Relaxed structures: Bi2Sb2STe5

A uniaxial stress strained Bi2Sb2STe5 along [100]. Positive strain is tensile. Indices refer to the conventional cell of the ordered crystal (Pm). The atoms and the rest of the lattice relaxed, so that the only stress is the imposed one.

Bi2Sb2STe5 (Pm), +1.5% uniaxial strain along [100], relaxed in PBE+D3(BJ) (VASP):
{"group": "Pm", "cell": {"a": 7.498, "b": 4.243, "c": 10.204, "beta": 104.78}, "sites": [["Bi", "1a", 0.415, 0, 0.211], ["Bi", "1a", 0.6028, 0, 0.7931], ["S", "1a", 0.788, 0, 0.3387], ["Sb", "1b", 0.0976, 0.5, 0.8059], ["Sb", "1b", 0.8905, 0.5, 0.2067], ["Te", "1a", 0.0022, 0, 0.0139], ["Te", "1a", 0.1943, 0, 0.6302], ["Te", "1b", 0.2859, 0.5, 0.3834], ["Te", "1b", 0.5015, 0.5, 0.0003], ["Te", "1b", 0.7222, 0.5, 0.6168]]}

Bi2Sb2STe5 (Pm), +3% uniaxial strain along [100], relaxed in PBE+D3(BJ) (VASP):
{"group": "Pm", "cell": {"a": 7.609, "b": 4.231, "c": 10.161, "beta": 105.51}, "sites": [["Bi", "1a", 0.4159, 0, 0.2121], ["Bi", "1a", 0.6038, 0, 0.7935], ["S", "1a", 0.7872, 0, 0.3392], ["Sb", "1b", 0.0969, 0.5, 0.8046], ["Sb", "1b", 0.8889, 0.5, 0.2065], ["Te", "1a", 0.0019, 0, 0.0143], ["Te", "1a", 0.1947, 0, 0.6297], ["Te", "1b", 0.2864, 0.5, 0.3835], ["Te", "1b", 0.5018, 0.5, 0.0001], ["Te", "1b", 0.7224, 0.5, 0.6165]]}

Bi2Sb2STe5 (Pm), +4.5% uniaxial strain along [100], relaxed in PBE+D3(BJ) (VASP):
{"group": "Pm", "cell": {"a": 7.72, "b": 4.221, "c": 10.112, "beta": 106.19}, "sites": [["Bi", "1a", 0.417, 0, 0.2133], ["Bi", "1a", 0.6053, 0, 0.794], ["S", "1a", 0.7857, 0, 0.3397], ["Sb", "1b", 0.096, 0.5, 0.8031], ["Sb", "1b", 0.8869, 0.5, 0.2062], ["Te", "1a", 0.0011, 0, 0.0149], ["Te", "1a", 0.1951, 0, 0.6293], ["Te", "1b", 0.2872, 0.5, 0.3835], ["Te", "1b", 0.5026, 0.5, 0.9999], ["Te", "1b", 0.7231, 0.5, 0.6161]]}

Bi2Sb2STe5 (Pm), +4.5% uniaxial strain along [100], other dimensions held, relaxed in PBE+D3(BJ) (VASP):
{"group": "Pm", "cell": {"a": 7.719, "b": 4.257, "c": 10.267, "beta": 104.6}, "sites": [["Bi", "1a", 0.4125, 0, 0.212], ["Bi", "1a", 0.6104, 0, 0.7988], ["S", "1a", 0.7759, 0, 0.332], ["Sb", "1b", 0.0988, 0.5, 0.8043], ["Sb", "1b", 0.881, 0.5, 0.2016], ["Te", "1a", 0.0001, 0, 0.0135], ["Te", "1a", 0.2049, 0, 0.6351], ["Te", "1b", 0.2813, 0.5, 0.379], ["Te", "1b", 0.5037, 0.5, 0.0006], ["Te", "1b", 0.7315, 0.5, 0.6231]]}
